Crystal record: GdYbAl2O6 (P-3m1)

GdYbAl2O6 was modelled from YYbAl2O6 (P-3m1; itself made from YAlO3 by substitution) by replacing Y by Gd.

How was it computed?
PBEsol: plane-wave DFT (VASP), gave the structure
HSE06: hybrid DFT (VASP), at the PBEsol geometry

Computing times, on virtual CPUs of a shared server
Method | k-points | One run
PBEsol (VASP) | 9×9×2 | 4.5 min on 2 CPUs
r2SCAN (VASP) | 9×9×2 | 34 min on 2 CPUs
HSE06 (VASP) | 5×5×1 | 18 min on 6 CPUs
One run is the wall time to compute the 10-atom cell from scratch, at fixed geometry with those k-points, plus any analysis of its bands, orbitals and charges, which differs between methods.

A machine-learned potential finds that this structure, once disturbed, distorts and gains at least 10 meV per atom. The HSE06 k-mesh misses a band edge, which was reached by a step of 0.14 eV along the PBEsol bands. PBEsol: The 4f electrons are frozen in the core as in Yb3+ and Lu3+, so there are no 4f levels or moments; without U the 4f levels lie too near the Fermi level. HSE06: The 4f electrons are frozen in the core as in Yb3+ and Lu3+, so there are no 4f levels or moments; an open 4f shell can settle in one of several states. PBEsol (VASP): The Yb_3 pseudopotential probably shares the error of its neighbour Lu_3, which makes bonds to O and F up to about 1% shorter than in all-electron runs with the same functional, and volumes up to 4% smaller. The spins were started parallel, and another order may lie lower.

Where are the atoms?
The crystal is trigonal (P-3m1). Its primitive cell in extended XYZ format, in Å:
10
Lattice="2.9747 0 -1.7175 -2.9747 0 -1.7175 0 11.3833 0" pbc="T T T"
O 0.992 10.294 -1.717
O -0.992 4.709 -1.717
O -0.992 1.089 -1.717
O 0.992 6.674 -1.717
O 0 8.473 0
O 0 2.91 0
Al -0.992 2.905 -1.717
Al 0.992 8.478 -1.717
Gd 0 0 0
Yb 0 5.692 0

What does the calculation predict?
Band gap (eV): PBEsol gives 3.22, HSE06 gives 5.20
Formation energy (eV/atom): PBEsol gives −3.357
Spin moment per atom (μB): PBEsol gives 0.70, HSE06 gives 0.70
Volume per atom (Å³): PBEsol gives 11.63

In PBEsol the valence edge is mainly O p; the conduction edge is mainly Gd f.

What is known of its stability?
At 0 K, the machine-learned potential MACE-MPA-0 finds it unstable, with imaginary vibration in a supercell of 40 atoms (down to 40i cm⁻¹).